Relaxed structures from a DFT study of 3C-SiC (F-43m) with P on 3.7% of the C sites (1.8×10²¹ cm⁻³); periodic array of neutral dopants, at the undoped r2SCAN lattice

They can include metastable forms, forms that only their symmetry keeps from distorting, and reference structures, such as a clean host or a free molecule. Many lattices were held, and may come from another functional.

A doped cell (Si27C26P), relaxed in r2SCAN on the undoped crystal's lattice:
{"group": "F-43m", "cell": {"a": 13.07}, "sites": [["C", "16e", 0.0833, 0.0833, 0.4167], ["C", "16e", 0.0834, 0.0834, 0.0834], ["C", "24g", 0.0834, 0.25, 0.25], ["C", "48h", 0.0815, 0.0815, 0.7496], ["P", "4d", 0.25, 0.25, 0.75], ["Si", "4b", 0, 0, 0.5], ["Si", "16e", 0.156, 0.156, 0.844], ["Si", "16e", 0.1667, 0.1667, 0.1667], ["Si", "24f", 0, 0, 0.1666], ["Si", "48h", 0.0008, 0.1667, 0.3333]]}
